Computed properties of GaAl3AsPSb2 (Cm)

GaAl3AsPSb2 was built from GaAl3As2Sb2 (Cm; itself made from AlAs by substitution) by replacing 50% of the As by P in an ordered pattern.

Structure relaxed by HSE06 in our DFT code. Relaxed separately: r2SCAN (our DFT code) and the machine-learned potential PET-OMat-S.

Computing times, on virtual CPUs of a shared AMD EPYC server
Method | k-points | One run
HSE06 (our DFT code) | 7×7×4 | 75 s on 4 CPUs
r2SCAN (our DFT code) | 7×7×4 | 99 s on 1 CPU
MS2 (GPAW) | 7×7×4 | not given
TM (VASP) | 7×7×4 | not given
DD-PBE0 (VASP) | 4×4×2 | not given
PET-OMat-S | n/a | under 1 s on 1 CPU
One run is the wall time to compute the 8-atom cell from scratch, at fixed geometry with those k-points, plus any analysis of its bands, orbitals and charges, which differs between methods. One run of DD-PBE0 (VASP) leaves out the run for its permittivity.

Spin-orbit coupling is left out of the properties listed below, though the crystal holds Sb. The formation energy's elemental references include orthorhombic P.

data_GaAl3AsPSb2
_symmetry_space_group_name_H-M 'Cm'
_symmetry_Int_Tables_number 8
_cell_length_a 13.799
_cell_length_b 4.146
_cell_length_c 7.175
_cell_angle_alpha 90
_cell_angle_beta 100.02
_cell_angle_gamma 90
loop_
_atom_site_label
_atom_site_fract_x
_atom_site_fract_y
_atom_site_fract_z
Al1 0.0092 0 0.9965
Al2 0.5097 0 0.5097
Al3 0.2358 0 0.7463
Ga1 0.7443 0 0.2472
P1 0.061 0 0.6869
As1 0.5628 0 0.1877
Sb1 0.8131 0 0.9344
Sb2 0.314 0 0.4413

At 0 K, PBEsol in our DFT code finds no imaginary vibration at the zone centre.

Property | Method and value
Band gap (eV) | HSE06 gives 1.08, r2SCAN gives 0.86
Formation energy (eV/atom) | HSE06 gives −0.402, r2SCAN gives −0.396, PET-OMat-S gives −0.284
Volume per atom (Å³) | HSE06 gives 25.27, r2SCAN gives 25.28, PET-OMat-S gives 25.96
Bulk modulus (GPa) | HSE06 gives 66, r2SCAN gives 66, PET-OMat-S gives 57

In HSE06 the gap is direct. WC in the program GPAW disagrees on the band gap, giving 0.38 eV. PBEsol in our DFT code disagrees on the band gap, giving 0.39 eV.